Crystal record: Al4Si3GeP4 (Cm)

Al4Si3GeP4 was derived from AlSiP (R3m) by replacing 25% of the Si by Ge in an ordered pattern.

r2SCAN: meta-GGA DFT, gave the structure
HSE06: hybrid DFT, relaxed for itself
PBEsol: plane-wave DFT, relaxed for itself

Computing times, on virtual CPUs of a shared AMD EPYC server
Method | k-points | One run
r2SCAN | 6×4×6 | 83 s on 1 CPU
PBEsol | 6×4×6 | 42 s on 1 CPU
DSH+SOC | 4×2×4 | 2.9 min on 4 CPUs
HSE06 | 4×3×4 | 73 s on 2 CPUs
One run is the wall time to compute the 12-atom cell from scratch, at fixed geometry with those k-points, plus any analysis of its bands, orbitals and charges, which differs between methods. One run of DSH+SOC leaves out the run for its permittivity. Semilocal runs correct the energies, forces and stresses of HSE06 for a coarse k-mesh, and a single run's time leaves them out.

The formation energy's elemental references include orthorhombic P. The HSE06 k-mesh is coarse, which can put its gap about 0.05 eV off.

{"space_group": "Cm (No. 8)", "abc_angstrom": [19.323, 3.874, 6.702], "angles": [90, 96.63, 90], "sites": [["Al", "2a", 0.9992, 0, 0.001], ["Al", "2a", 0.4997, 0, 0.4988], ["Al", "2a", 0.8332, 0, 0.2779], ["Al", "2a", 0.3342, 0, 0.778], ["Ge", "2a", 0.6696, 0, 0.8895], ["Si", "2a", 0.1714, 0, 0.3907], ["Si", "2a", 0.1286, 0, 0.0482], ["Si", "2a", 0.6293, 0, 0.5374], ["P", "2a", 0.7927, 0, 0.9305], ["P", "2a", 0.2907, 0, 0.4305], ["P", "2a", 0.9562, 0, 0.3198], ["P", "2a", 0.4573, 0, 0.8186]]}

Property | r2SCAN | HSE06 | PBEsol
Band gap (eV) | 1.15 | 1.52 | 0.79
Formation energy (eV/atom) | −0.427 | −0.423 | −0.322
Volume per atom (Å³) | 20.76 | 20.73 | 20.65
Mean static permittivity | 10.7 | n/a | n/a

In r2SCAN the gap is indirect; the valence edge is mainly Si p, P p and Ge p.

At 0 K, r2SCAN finds no imaginary vibration at the zone centre. Its r2SCAN energy of mixing from AlSiP and AlGeP in the R3m structure is +9 meV/atom.